Relaxed structures from a DFT study of B on Y's site in Y3Al5O12 (Ia-3d)

They can include metastable forms and reference structures, such as a clean host or a free molecule. Learned potentials proposed many of the starting structures, and made any amorphous part.

A periodic cell (Al40BO96Y23, charge -2), relaxed in r2SCAN:
160
Lattice="0 0 -12.0104 0 12.0104 0 12.0104 0 0" pbc="T T T"
Al 5.96 0.017 -11.984
Y 2.82 1.454 -11.958
Al 3.039 4.513 -12.006
Al 6.017 6.008 -12.006
Y 2.996 7.506 -12.005
Y 9 10.508 -12
Al 11.977 11.971 -12
O 0.589 7.772 -11.686
O 11.34 10.177 -11.664
O 1.72 11.549 -11.656
O 5.373 1.798 -11.589
O 6.621 4.215 -11.633
O 7.769 0.368 -11.391
O 4.251 5.649 -11.415
O 10.218 6.366 -11.414
O 9.559 2.647 -10.812
O 8.377 8.625 -10.804
O 3.625 9.375 -10.818
O 2.513 3.474 -10.702
Y 0.006 2.835 -10.555
Al 6.036 3.003 -10.495
Y 5.979 9.027 -10.505
Al 11.991 8.978 -10.533
O 11.362 0.628 -10.387
O 0.387 5.422 -10.23
O 6.397 6.601 -10.216
O 5.561 11.449 -10.198
B 1.833 1.446 -9.574
O 8.661 4.779 -9.596
O 2.681 7.199 -9.648
O 9.346 10.777 -9.598
O 3.235 1.26 -9.413
O 7.231 2.394 -9.355
O 10.756 8.388 -9.398
O 1.209 9.406 -9.408
O 4.864 3.648 -9.337
Y 7.497 0.001 -9.008
Al 9.036 2.973 -9.015
Al 1.512 6.041 -9.024
Al 7.529 5.995 -9.001
Y 10.536 6.005 -9.023
Y 4.536 6.084 -8.984
Al 2.961 9.045 -9.015
Al 8.994 9.007 -9.012
Al 10.559 11.978 -9.013
Al 3.148 3.22 -8.922
Al 4.407 11.965 -8.937
O 10.846 3.55 -8.661
O 7.192 9.617 -8.65
O 1.361 2.383 -8.567
O 4.8 8.368 -8.638
O 9.374 1.197 -8.398
O 8.641 7.214 -8.398
O 2.664 4.869 -8.341
O 3.442 10.691 -8.325
O 5.599 0.626 -7.788
O 6.398 5.411 -7.772
O 0.373 6.588 -7.801
O 11.546 11.354 -7.726
Y 0.016 9.115 -7.563
Al 0.017 2.98 -7.502
Y 6.058 3.017 -7.474
Al 5.992 9.016 -7.503
O 3.655 2.704 -7.173
O 8.422 3.371 -7.226
O 2.378 8.611 -7.214
O 9.562 9.362 -7.22
O 10.23 5.621 -6.627
O 4.238 6.396 -6.576
O 7.777 11.651 -6.609
O 1.784 0.411 -6.432
O 11.392 1.791 -6.386
O 0.629 4.203 -6.391
O 6.61 7.8 -6.372
O 5.429 10.23 -6.357
Y 2.96 10.555 -6.085
Al 0.018 12.005 -6.051
Al 5.994 0.008 -5.995
Al 3.016 1.53 -5.978
Y 9.025 1.486 -6.017
Al 9.017 4.503 -6.009
Al 0.007 6.015 -6.03
Al 6.022 6.021 -5.99
Al 3.001 7.526 -5.994
Y 9.025 7.513 -6.016
Al 8.996 10.512 -6.012
Y 3.033 4.533 -5.944
O 11.398 7.79 -5.666
O 6.62 1.801 -5.625
O 5.426 4.234 -5.607
O 0.61 10.222 -5.617
O 4.24 0.396 -5.391
O 7.805 5.635 -5.397
O 1.794 6.375 -5.391
O 10.196 11.641 -5.376
O 2.413 2.674 -4.768
O 9.597 3.366 -4.796
O 3.612 8.659 -4.79
O 8.388 9.374 -4.794
Y 0.002 2.983 -4.515
Al 6.006 3.002 -4.483
Y 5.996 9.024 -4.503
Al 12 8.994 -4.526
O 0.32 0.636 -4.201
O 11.638 5.401 -4.242
O 5.647 6.612 -4.205
O 6.358 11.415 -4.201
O 8.605 1.22 -3.601
O 3.381 4.794 -3.589
O 9.367 7.209 -3.614
O 2.621 10.797 -3.582
O 4.785 2.402 -3.357
O 7.21 3.613 -3.351
O 1.205 8.386 -3.392
O 10.771 9.577 -3.394
Y 4.469 0.004 -2.985
Al 7.484 0.005 -2.984
Al 2.987 2.998 -2.979
Al 8.99 2.995 -3.003
Y 1.498 6.01 -3.002
Al 4.512 6.008 -2.993
Y 7.507 6.002 -2.995
Al 10.507 5.995 -3.022
Al 2.997 9.01 -3.02
Al 8.994 9.002 -3.009
Al 1.46 12.003 -3.011
Y 10.484 11.998 -3.023
O 10.767 2.425 -2.662
O 1.198 3.632 -2.649
O 7.212 8.395 -2.628
O 4.793 9.618 -2.629
O 2.595 1.218 -2.421
O 9.373 4.788 -2.406
O 3.375 7.215 -2.414
O 8.6 10.776 -2.41
O 6.356 0.621 -1.767
O 5.636 5.394 -1.78
O 11.638 6.578 -1.802
O 0.298 11.348 -1.848
Y 5.976 2.984 -1.474
Al 11.979 3.024 -1.538
Al 6.005 9.017 -1.496
Y 12.003 9.012 -1.519
O 8.392 2.627 -1.214
O 3.58 3.354 -1.205
O 9.593 8.627 -1.225
O 2.412 9.322 -1.244
O 10.161 0.345 -0.701
O 1.803 5.621 -0.612
O 7.793 6.364 -0.609
O 4.207 11.651 -0.604
O 0.557 1.77 -0.481
O 11.402 4.204 -0.366
O 5.418 7.793 -0.368
O 6.583 10.236 -0.353
Al 9.003 1.48 -0.002
Y 9.021 4.49 -0.002
Al 0.007 5.984 -0.001
Al 9.003 7.501 -0.002
Al 2.996 10.484 -0.042

A periodic cell (Al40BO96Y23, charge -1, atomic moments summing to 0.6 μB), relaxed in r2SCAN:
160
Lattice="0 0 -12.0104 0 12.0104 0 12.0104 0 0" pbc="T T T"
Al 5.977 0.007 -11.987
Al 9.013 1.498 -12.004
Al 3.002 4.471 -11.98
Y 9.013 4.505 -12.006
Al 0.003 5.995 -12.005
Al 6.006 5.999 -12.004
Y 2.997 7.496 -12
Y 9.017 10.52 -11.994
Al 0.003 12.006 -11.979
O 0.594 7.778 -11.678
O 11.391 10.214 -11.656
O 5.345 1.788 -11.605
O 6.615 4.205 -11.636
O 1.774 11.64 -11.604
O 7.775 0.383 -11.396
O 4.225 5.609 -11.401
O 10.22 6.376 -11.41
O 9.581 2.66 -10.8
O 8.387 8.641 -10.802
O 3.629 9.369 -10.811
O 2.427 3.311 -10.746
Y 12 2.9 -10.51
Al 6.015 2.992 -10.502
Al -0.001 8.992 -10.529
Y 5.982 9.013 -10.499
O 11.504 0.702 -10.336
O 0.38 5.408 -10.225
O 6.385 6.592 -10.226
O 5.561 11.469 -10.202
O 8.654 4.792 -9.599
O 2.678 7.189 -9.64
O 9.38 10.811 -9.617
O 7.223 2.405 -9.361
O 4.803 3.589 -9.37
O 10.765 8.408 -9.4
O 1.228 9.412 -9.4
O 3.137 1.176 -9.168
Y 7.509 0.013 -9.009
Al 10.596 0.008 -9.023
Al 9.02 2.995 -9.008
Al 3.06 3.101 -8.96
Al 1.504 6.032 -9.017
Y 4.519 6.034 -8.999
Al 7.518 6.005 -9.003
Y 10.523 6.032 -9.015
Al 2.979 9.016 -9.013
Al 9.001 9.027 -9.015
Al 4.421 11.948 -8.914
O 7.198 9.636 -8.653
O 10.826 3.597 -8.646
O 4.817 8.333 -8.637
O 1.279 2.387 -8.489
B 1.83 0.967 -8.403
O 9.389 1.221 -8.407
O 2.635 4.818 -8.392
O 8.633 7.227 -8.404
O 3.514 10.627 -8.298
O 5.617 0.615 -7.77
O 6.386 5.402 -7.783
O 0.37 6.598 -7.797
O 11.493 11.347 -7.692
Y 0.025 9.117 -7.573
Y 6.033 3.026 -7.487
Al 11.979 3.032 -7.46
Al 5.998 9.012 -7.508
O 3.693 2.76 -7.159
O 8.421 3.384 -7.214
O 2.38 8.603 -7.205
O 9.559 9.368 -7.221
O 1.919 0.588 -6.924
O 10.229 5.649 -6.61
O 4.228 6.385 -6.581
O 7.791 11.663 -6.608
O 11.388 1.794 -6.365
O 0.605 4.234 -6.351
O 6.614 7.798 -6.371
O 5.445 10.225 -6.346
Y 3.009 10.519 -6.109
Al 6.012 0.005 -5.999
Y 9 1.508 -6.009
Al 3.093 1.579 -5.998
Y 3.019 4.549 -5.958
Al 9.017 4.521 -5.998
Al 0.006 6.045 -6.014
Al 6.021 6.021 -5.992
Al 3.006 7.521 -5.987
Y 9.021 7.527 -6.013
Al 8.996 10.516 -6.012
Al 11.916 12.002 -6.048
O 11.423 7.839 -5.664
O 6.61 1.804 -5.625
O 5.432 4.247 -5.601
O 0.664 10.296 -5.639
O 4.207 0.373 -5.393
O 7.804 5.649 -5.389
O 1.792 6.389 -5.378
O 10.185 11.648 -5.349
O 2.409 2.649 -4.781
O 9.613 3.382 -4.787
O 3.621 8.671 -4.801
O 8.395 9.386 -4.786
Y 0.004 3.011 -4.497
Al 6.017 3.018 -4.486
Al 0.023 9.048 -4.534
Y 6.012 9.017 -4.499
O 0.407 0.617 -4.287
O 11.641 5.425 -4.226
O 5.645 6.624 -4.2
O 6.372 11.43 -4.202
O 8.626 1.235 -3.598
O 3.378 4.796 -3.597
O 9.377 7.229 -3.606
O 2.643 10.802 -3.592
O 4.792 2.406 -3.368
O 7.223 3.619 -3.351
O 1.219 8.417 -3.393
O 10.798 9.615 -3.396
Al 7.503 0.018 -2.985
Y 10.502 0.002 -3.008
Al 3.003 3.009 -2.992
Al 9.007 3.009 -2.995
Y 1.499 6.02 -2.999
Al 4.511 6.01 -2.992
Y 7.512 6.014 -2.991
Al 10.511 6.016 -3.008
Al 3.006 9.019 -3.012
Al 9.01 9.018 -3.005
Al 1.492 12.008 -3.026
Y 4.497 12.001 -2.994
O 10.8 2.409 -2.646
O 1.211 3.627 -2.643
O 7.226 8.408 -2.619
O 4.799 9.614 -2.628
O 2.62 1.222 -2.41
O 9.385 4.798 -2.399
O 3.371 7.22 -2.41
O 8.632 10.8 -2.403
O 6.369 0.623 -1.769
O 5.637 5.393 -1.78
O 11.648 6.594 -1.792
O 0.33 11.404 -1.843
Y 5.998 2.993 -1.486
Al 12.004 3.026 -1.509
Y 0.005 9.024 -1.515
Al 6.008 9.011 -1.489
O 8.406 2.638 -1.211
O 3.589 3.359 -1.209
O 9.613 8.644 -1.219
O 2.406 9.345 -1.227
O 10.198 0.368 -0.655
O 1.793 5.604 -0.591
O 7.792 6.373 -0.606
O 4.222 11.635 -0.619
O 0.612 1.808 -0.411
O 5.405 7.783 -0.368
O 11.397 4.205 -0.347
O 6.594 10.233 -0.349
Y 2.921 1.444 -0.042
Al 9.006 7.513 -0.002
Al 2.995 10.494 -0.012

A periodic cell (Al20BO48Y11, charge +1, net moment 1 μB), relaxed in HSE06:
80
Lattice="6.0052 6.0052 -6.0052 6.0052 6.0052 6.0052 6.0052 -6.0052 -6.0052" pbc="T T T"
O 11.536 0.628 -10.279
Al 10.503 -0.069 -8.925
O 13.244 2.278 -8.498
O 9.37 1.183 -8.418
Al 11.935 2.985 -7.444
O 8.425 3.325 -7.234
O 7.782 -0.405 -6.616
O 6.595 -4.218 -6.379
O 11.379 1.728 -6.368
O 12.585 4.191 -6.354
Al 8.972 -1.555 -6.01
Al 11.85 -0.076 -6.022
Y 8.961 1.478 -5.99
Al 9.001 4.478 -6.011
Y 15.021 4.522 -5.957
O 6.586 1.757 -5.685
O 7.786 5.641 -5.562
O 10.164 -0.429 -5.364
O 13.778 6.345 -5.39
O 14.41 2.621 -4.812
O 9.63 3.342 -4.812
O 8.429 -2.723 -4.749
Y 6.041 -2.953 -4.543
Al 6.016 2.974 -4.522
Y 11.979 2.982 -4.505
O 12.415 0.549 -4.319
O 6.388 -0.63 -4.226
O 11.545 5.456 -4.223
O 8.672 1.169 -3.641
O 15.37 4.778 -3.615
O 4.758 2.382 -3.408
O 7.226 3.394 -3.38
O 13.244 8.389 -3.408
O 9.083 7.113 -3.15
Al 9.131 -2.845 -3.022
Y 4.506 -0.01 -3.014
Al 7.503 0.022 -3.012
Y 10.525 0.027 -3.024
Al 8.973 2.978 -3.016
Al 14.995 2.991 -3.021
Y 13.474 5.999 -3.03
Al 15.033 8.974 -3.024
Al 10.426 5.877 -2.919
O 4.849 -2.448 -2.672
O 10.824 2.281 -2.66
O 13.182 3.604 -2.679
O 8.642 -1.204 -2.412
O 2.605 1.186 -2.438
O 9.51 4.577 -2.292
B 8.061 7.194 -2.214
O 6.357 0.577 -1.802
O 11.609 6.582 -1.797
O 5.585 5.347 -1.736
Y 6.045 3.039 -1.568
Al 11.987 2.978 -1.531
Y 12.063 9.009 -1.526
O 8.385 2.558 -1.191
O 3.538 3.341 -1.238
O 9.67 8.734 -1.204
O 8.008 6.585 -0.981
O 4.205 -0.388 -0.645
O 10.244 0.339 -0.553
O 11.439 4.181 -0.349
Y 2.938 1.444 -0.131
Y 9.031 4.447 -0.106
Al 5.967 0.008 -0.008
Al 9.001 1.465 0.018
Al 12.018 5.981 -0.022
Al 9.165 7.573 0.033
O 5.356 1.799 0.349
O 6.67 4.248 0.332
O 11.437 10.207 0.35
O 10.214 6.32 0.602
O 9.673 2.6 1.195
Al 6.053 2.991 1.44
O 8.68 4.75 2.381
O 4.835 3.562 2.59
Al 7.518 5.952 2.932
O 6.358 5.371 4.135
Al 6.065 5.942 5.923

A periodic cell (Al20BO48Y11), relaxed in HSE06:
80
Lattice="6.0052 6.0052 -6.0052 6.0052 6.0052 6.0052 6.0052 -6.0052 -6.0052" pbc="T T T"
O 11.576 0.677 -10.295
Al 10.601 -0.015 -9.024
O 13.263 2.303 -8.475
O 9.383 1.181 -8.432
Al 11.932 2.991 -7.444
O 8.427 3.314 -7.239
O 7.786 -0.413 -6.613
O 6.62 -4.224 -6.432
O 11.378 1.734 -6.362
O 12.587 4.193 -6.353
Al 8.971 -1.566 -6.002
Al 11.834 -0.083 -6.019
Al 6.018 -0.044 -6.013
Y 8.968 1.466 -6.006
Al 9.011 4.473 -6.029
Y 15.041 4.535 -5.953
Al 6.034 5.982 -5.959
O 6.589 1.759 -5.684
O 7.807 5.626 -5.598
O 13.779 6.351 -5.388
O 10.155 -0.435 -5.341
O 8.43 -2.745 -4.754
O 14.412 2.624 -4.814
O 9.632 3.339 -4.821
Y 5.981 -3.13 -4.538
Al 6.014 2.971 -4.52
Y 11.986 2.98 -4.505
O 12.412 0.552 -4.309
O 6.383 -0.614 -4.224
O 11.55 5.455 -4.224
O 8.669 1.178 -3.641
O 15.394 4.787 -3.624
O 4.76 2.376 -3.408
O 7.225 3.399 -3.385
O 13.234 8.384 -3.398
O 9.089 7.111 -3.144
Al 9.114 -2.845 -3.025
Y 4.513 -0.026 -3.02
Al 7.501 0.023 -3.019
Y 10.524 0.037 -2.986
Al 8.971 2.982 -3.019
Al 15.01 3.007 -3.024
Y 13.51 6.002 -3.019
Al 15.026 8.966 -3.028
Al 10.44 5.875 -2.913
O 4.837 -2.456 -2.668
O 10.829 2.305 -2.667
O 13.193 3.62 -2.684
O 8.636 -1.204 -2.422
O 2.612 1.193 -2.45
O 9.511 4.581 -2.292
B 8.053 7.186 -2.218
O 6.365 0.576 -1.797
O 11.617 6.568 -1.787
O 5.538 5.335 -1.705
Y 6.026 3.065 -1.57
Al 11.998 2.993 -1.535
Y 12.067 9.027 -1.519
O 8.377 2.566 -1.204
O 3.532 3.334 -1.236
O 9.674 8.735 -1.202
O 7.997 6.587 -0.974
O 4.223 -0.399 -0.655
O 10.211 0.344 -0.625
O 11.436 4.162 -0.337
Y 2.927 1.427 -0.145
Y 9.031 4.451 -0.098
Al 5.973 0.011 -0.009
Al 9.001 1.468 0.004
Al 9.165 7.578 0.031
O 5.358 1.8 0.348
O 6.666 4.246 0.346
O 11.421 10.204 0.364
O 10.21 6.324 0.601
O 9.603 2.643 1.176
Al 6.049 2.986 1.449
O 8.669 4.756 2.405
O 4.825 3.552 2.594
Al 7.507 5.955 2.957
O 6.349 5.365 4.154

A periodic cell (Al20BO48Y11, charge -1, net moment 1 μB), relaxed in HSE06:
80
Lattice="6.0052 6.0052 -6.0052 6.0052 6.0052 6.0052 6.0052 -6.0052 -6.0052" pbc="T T T"
O 11.5 0.706 -10.343
Al 10.599 0.002 -9.031
O 13.292 2.382 -8.492
O 9.38 1.204 -8.44
Al 11.974 3.019 -7.463
O 8.427 3.333 -7.241
O 7.798 -0.39 -6.607
O 6.616 -4.204 -6.433
O 11.381 1.771 -6.379
O 12.587 4.225 -6.343
Al 11.913 -0.032 -6.066
Al 8.992 -1.541 -5.997
Al 6.014 -0.019 -6.012
Y 8.988 1.481 -6.018
Al 9.008 4.494 -6.034
Y 15.044 4.546 -5.956
Al 6.021 6.006 -5.976
O 6.594 1.781 -5.685
O 7.794 5.643 -5.618
O 10.187 -0.403 -5.356
O 13.786 6.381 -5.387
O 8.424 -2.713 -4.762
O 14.401 2.643 -4.812
O 9.628 3.359 -4.825
Y 5.995 -3.115 -4.521
Al 6.012 2.988 -4.522
Y 11.987 2.996 -4.507
O 12.421 0.582 -4.314
O 6.376 -0.581 -4.222
O 11.556 5.487 -4.221
O 8.67 1.188 -3.645
O 15.384 4.801 -3.62
O 4.76 2.398 -3.404
O 7.227 3.402 -3.385
O 13.225 8.412 -3.394
O 9.135 7.167 -3.152
Al 9.067 -2.91 -2.975
Y 4.508 0.002 -3.025
Al 7.504 0.031 -3.015
Y 10.515 0.019 -3.018
Al 8.979 2.999 -3.019
Al 15.003 3.02 -3.022
Y 13.505 6.021 -3.019
Al 10.425 5.932 -2.92
O 4.834 -2.426 -2.661
O 10.831 2.313 -2.672
O 13.185 3.641 -2.681
O 8.634 -1.195 -2.419
O 2.61 1.214 -2.442
B 7.839 6.974 -2.397
O 9.54 4.598 -2.3
O 6.365 0.592 -1.796
O 11.633 6.586 -1.786
O 5.474 5.311 -1.697
Y 6.022 3.085 -1.569
Al 11.987 3.015 -1.533
Y 12.041 9.038 -1.517
O 8.382 2.588 -1.212
O 3.521 3.337 -1.23
O 9.698 8.764 -1.171
O 7.919 6.584 -0.929
O 4.221 -0.371 -0.645
O 10.2 0.361 -0.65
O 11.443 4.185 -0.328
Y 2.926 1.453 -0.1
Y 9.019 4.497 -0.117
Al 5.976 0.032 -0.004
Al 9.011 1.497 0.003
Al 9.098 7.581 -0.013
O 5.363 1.824 0.347
O 6.671 4.259 0.346
O 11.425 10.229 0.369
O 10.2 6.361 0.587
O 9.588 2.683 1.173
Al 6.034 3.015 1.456
O 8.666 4.786 2.413
O 4.804 3.566 2.6
Al 9.02 2.989 2.974
Al 7.503 5.986 2.959
O 6.34 5.382 4.144

A periodic cell (Al20BO48Y11, charge -2), relaxed in HSE06:
80
Lattice="6.0052 6.0052 -6.0052 6.0052 6.0052 6.0052 6.0052 -6.0052 -6.0052" pbc="T T T"
O 11.385 0.625 -10.361
Al 10.57 -0.041 -9
Al 9.038 2.965 -9.034
O 13.371 2.362 -8.581
O 9.38 1.179 -8.414
Al 12.035 2.979 -7.503
O 8.447 3.306 -7.254
O 7.807 -0.375 -6.614
O 6.571 -4.23 -6.482
O 11.418 1.782 -6.392
O 12.617 4.201 -6.376
Al 9.022 4.474 -6.058
Al 9.048 -1.493 -6.01
Al 6.01 -0.019 -5.995
Y 9.025 1.48 -6.015
Al 6.001 5.978 -5.97
Y 15.051 4.527 -5.927
O 6.613 1.781 -5.674
O 7.756 5.543 -5.656
O 10.238 -0.354 -5.38
O 13.792 6.359 -5.376
O 14.406 2.656 -4.784
O 9.624 3.357 -4.826
O 8.51 -2.538 -4.709
Y 6.013 -3.167 -4.553
Al 5.996 2.965 -4.503
Y 11.997 2.988 -4.517
O 6.38 -0.572 -4.204
O 12.359 0.625 -4.192
O 11.571 5.44 -4.215
O 8.665 1.192 -3.639
O 15.361 4.767 -3.573
B 7.845 7.453 -3.593
O 4.756 2.38 -3.374
O 7.206 3.4 -3.37
O 9.236 7.245 -3.421
O 13.23 8.375 -3.367
Y 4.502 0 -3.004
Al 7.505 0.036 -3.003
Y 10.525 0.071 -2.994
Al 8.961 3.027 -3.01
Al 14.99 2.99 -2.986
Y 13.503 6.005 -3.001
Al 9.147 -2.796 -2.925
Al 10.42 5.94 -2.947
O 4.858 -2.463 -2.661
O 10.785 2.379 -2.669
O 13.178 3.628 -2.669
O 2.605 1.203 -2.422
O 8.643 -1.16 -2.349
O 9.458 4.673 -2.32
O 6.367 0.591 -1.78
O 11.612 6.593 -1.799
O 5.534 5.317 -1.708
Al 11.969 3.026 -1.538
Y 6.004 3.075 -1.529
Y 12.069 9.03 -1.488
O 8.38 2.595 -1.202
O 3.527 3.324 -1.2
O 9.641 8.694 -1.176
O 10.193 0.36 -0.664
O 4.222 -0.376 -0.628
O 7.801 6.388 -0.429
O 11.444 4.198 -0.342
Y 8.986 4.527 -0.081
Al 5.971 0.02 0
Y 2.835 1.46 0.035
Al 9.008 1.491 0.009
Al 6.037 5.988 -0.045
Al 9.02 7.519 0.024
O 5.374 1.789 0.387
O 6.634 4.197 0.391
O 11.378 10.186 0.377
O 10.247 6.381 0.6
O 9.573 2.664 1.191
Al 6.033 2.978 1.492
O 8.659 4.777 2.445
O 4.851 3.6 2.654
Al 7.493 5.981 3
O 6.33 5.35 4.175

A periodic cell (Al20BO48Y11, charge +1, net moment 1 μB), relaxed in HSE06:
80
Lattice="6.0052 6.0052 -6.0052 6.0052 6.0052 6.0052 6.0052 -6.0052 -6.0052" pbc="T T T"
O 11.585 0.679 -10.297
Al 10.618 -0.019 -9.023
Al 9.029 2.946 -9.014
O 13.283 2.283 -8.475
O 9.396 1.172 -8.418
Al 11.943 2.983 -7.45
O 8.434 3.316 -7.244
O 7.771 -0.425 -6.609
O 6.619 -4.21 -6.436
O 11.387 1.73 -6.363
O 12.594 4.189 -6.36
Al 8.965 -1.571 -5.994
Al 11.816 -0.081 -6.011
Al 6.011 -0.033 -6.006
Y 8.969 1.459 -6.024
Al 9.014 4.472 -6.029
Y 15.048 4.534 -5.954
Al 6.038 5.984 -5.962
O 6.596 1.765 -5.668
O 7.807 5.626 -5.604
O 13.791 6.355 -5.402
O 10.147 -0.436 -5.337
O 14.42 2.622 -4.819
O 9.612 3.329 -4.814
O 8.43 -2.755 -4.743
Y 5.979 -3.131 -4.544
Al 6.023 2.989 -4.512
Y 12 2.984 -4.519
O 12.4 0.566 -4.293
O 6.374 -0.641 -4.233
O 11.578 5.448 -4.23
O 8.658 1.151 -3.642
O 15.406 4.787 -3.623
O 4.779 2.384 -3.398
O 7.246 3.439 -3.371
O 13.241 8.379 -3.394
O 9.072 7.035 -3.163
Al 8.937 2.884 -3.056
Al 9.108 -2.836 -3.017
Y 4.52 -0.017 -3.006
Al 7.492 -0.007 -3.026
Y 10.525 0.02 -2.984
Al 10.517 5.977 -2.961
Y 13.545 5.997 -3.021
O 4.843 -2.465 -2.669
O 10.783 2.398 -2.659
O 13.202 3.613 -2.691
O 8.637 -1.208 -2.415
O 2.624 1.191 -2.448
O 9.544 4.594 -2.324
B 8.056 7.161 -2.22
O 6.376 0.583 -1.806
O 11.633 6.596 -1.784
O 5.549 5.33 -1.697
Y 6.013 3.071 -1.558
Al 12.011 3.006 -1.536
Y 12.081 9.037 -1.51
O 8.403 2.617 -1.202
O 3.537 3.334 -1.23
O 9.673 8.721 -1.22
O 8.024 6.546 -0.985
O 4.233 -0.402 -0.652
O 10.219 0.352 -0.646
O 11.365 4.187 -0.39
Y 2.931 1.424 -0.143
Al 5.99 0.009 -0.025
Al 9.011 1.474 -0.012
Al 9.167 7.576 0.023
Y 8.974 4.459 0.058
O 5.362 1.793 0.355
O 6.653 4.247 0.369
O 11.419 10.208 0.365
O 10.207 6.325 0.614
O 9.6 2.631 1.191
Al 6.043 2.975 1.464
O 8.666 4.755 2.392
O 4.822 3.548 2.605
Al 7.509 5.965 2.963
Al 9.015 9.011 2.98
O 6.351 5.367 4.151

A periodic cell (Al20BO48Y11, charge +2), relaxed in HSE06:
80
Lattice="6.0052 6.0052 -6.0052 6.0052 6.0052 6.0052 6.0052 -6.0052 -6.0052" pbc="T T T"
O 11.891 0.586 -10.043
Al 10.158 0.529 -9.574
Al 9.013 -2.98 -9.006
Al 14.943 3.045 -8.962
Al 8.946 3.003 -8.876
O 13.214 2.693 -8.612
O 9.281 1.225 -8.254
Al 11.976 3.014 -7.467
O 8.349 3.403 -7.152
O 7.734 -0.413 -6.588
O 6.61 -4.262 -6.31
O 11.444 1.75 -6.347
O 12.546 4.224 -6.308
Al 9.035 -1.482 -6.033
Y 8.968 1.468 -5.976
Al 9.073 4.465 -5.962
Y 14.938 4.486 -6.007
Al 6.057 5.93 -6.007
Al 11.979 5.996 -5.976
Al 12.063 0.098 -5.762
O 6.553 1.736 -5.679
O 10.262 -0.355 -5.456
O 13.751 6.382 -5.442
O 7.909 5.573 -5.143
O 8.449 -2.612 -4.811
O 14.391 2.683 -4.75
O 9.65 3.293 -4.801
Al 5.966 2.929 -4.508
Y 11.982 3.022 -4.455
Y 6.131 -2.91 -4.441
O 6.361 -0.609 -4.192
O 11.587 5.409 -4.181
O 12.344 0.63 -4.058
O 15.375 4.967 -3.69
B 8.132 5.877 -3.664
O 9.096 7.097 -3.678
O 8.696 1.141 -3.594
O 4.727 2.386 -3.374
O 13.195 8.429 -3.369
O 7.186 3.236 -3.343
O 6.795 5.991 -3.076
Y 4.492 -0.021 -2.996
Al 7.504 -0.009 -2.987
Al 8.946 2.956 -3.05
Al 10.409 6.041 -3.046
Y 10.496 -0.001 -2.911
Y 13.414 5.945 -2.901
O 8.989 4.957 -2.831
O 4.726 -2.416 -2.606
O 10.741 2.474 -2.584
O 13.218 3.601 -2.575
O 2.64 1.193 -2.363
O 8.669 -1.161 -2.329
O 6.353 0.601 -1.782
O 11.506 6.554 -1.785
Y 6.037 2.863 -1.535
Y 11.964 8.983 -1.481
Al 11.978 2.983 -1.44
O 3.663 3.421 -1.255
O 9.588 8.619 -1.197
O 8.474 2.704 -1.128
O 4.183 -0.354 -0.6
O 10.265 0.324 -0.513
O 7.753 6.366 -0.363
O 11.288 4.183 -0.324
Y 3.004 1.545 -0.05
Al 8.998 1.455 -0.023
Al 11.945 5.984 0.021
Y 8.879 4.582 0.057
Al 8.987 7.525 0.054
O 6.5 4.24 0.294
O 5.347 1.773 0.397
O 11.46 10.218 0.401
O 10.187 6.36 0.647
O 9.77 2.111 1.448
Al 5.958 3.014 1.496
O 8.609 4.729 2.363
O 4.743 3.562 2.657
Al 7.528 5.978 3.063
O 6.43 5.365 4.288

A periodic cell (Al20BO48Y11, charge +4), relaxed in HSE06:
80
Lattice="6.0052 6.0052 -6.0052 6.0052 6.0052 6.0052 6.0052 -6.0052 -6.0052" pbc="T T T"
O 11.968 0.173 -9.81
Al 10.193 0.43 -9.529
Al 8.972 2.953 -8.889
O 13.207 2.657 -8.617
O 9.292 1.171 -8.241
Al 11.964 3.01 -7.49
O 8.368 3.348 -7.19
O 7.711 -0.408 -6.546
O 11.462 1.692 -6.402
O 6.535 -4.239 -6.304
O 12.544 4.207 -6.33
Y 14.933 4.518 -6.056
Al 8.979 -1.522 -6.005
Al 9.008 4.498 -6.008
Al 11.978 5.989 -5.987
Y 8.869 1.513 -5.948
Al 11.843 0.05 -5.77
O 6.539 1.826 -5.603
O 7.778 5.638 -5.637
O 13.752 6.381 -5.462
O 10.135 -0.337 -5.358
O 8.445 -2.718 -4.807
O 14.396 2.638 -4.81
O 9.564 3.396 -4.732
Al 5.83 3.071 -4.583
Y 12.039 3.01 -4.494
Y 6.141 -2.903 -4.449
O 6.344 -0.595 -4.196
O 12.42 0.627 -4.21
O 11.623 5.391 -4.19
O 15.363 4.899 -3.717
O 8.523 1.349 -3.532
O 4.774 2.418 -3.367
O 6.983 3.979 -3.392
O 13.234 8.441 -3.444
O 9.053 7 -3.196
Al 8.937 -2.929 -2.954
Y 4.483 -0.061 -2.969
Al 7.464 0.044 -2.988
Y 10.468 0.02 -2.955
Al 9.111 3 -2.959
Al 15.011 3.025 -3.02
Al 10.535 5.991 -3.009
O 6.704 5.337 -2.936
Y 13.464 5.94 -2.908
O 4.724 -2.429 -2.633
O 10.805 2.436 -2.619
O 13.225 3.599 -2.592
O 8.647 -1.122 -2.422
O 2.635 1.186 -2.406
O 9.227 4.888 -2.35
B 8.438 6.114 -2.296
O 6.324 0.632 -1.78
O 11.597 6.602 -1.767
Y 11.983 9.001 -1.551
Y 5.936 2.827 -1.476
Al 11.99 3.003 -1.443
O 3.651 3.434 -1.259
O 9.633 8.711 -1.219
O 8.45 2.697 -1.137
O 7.988 6.407 -0.995
O 4.222 -0.374 -0.602
O 10.259 0.333 -0.638
O 11.279 4.196 -0.324
Y 2.905 1.448 -0.092
Al 9.021 1.425 -0.037
Al 11.953 6.016 0.038
Al 9.058 7.574 -0.036
Y 8.976 4.537 0.06
O 6.478 4.329 0.218
O 11.36 10.265 0.271
O 5.332 1.79 0.4
O 10.155 6.377 0.622
O 9.889 1.979 1.446
Al 5.968 3.04 1.47
O 8.637 4.709 2.311
O 4.734 3.552 2.608
Al 7.539 5.964 2.972
O 6.344 5.343 4.082
Al 6.096 5.914 5.802
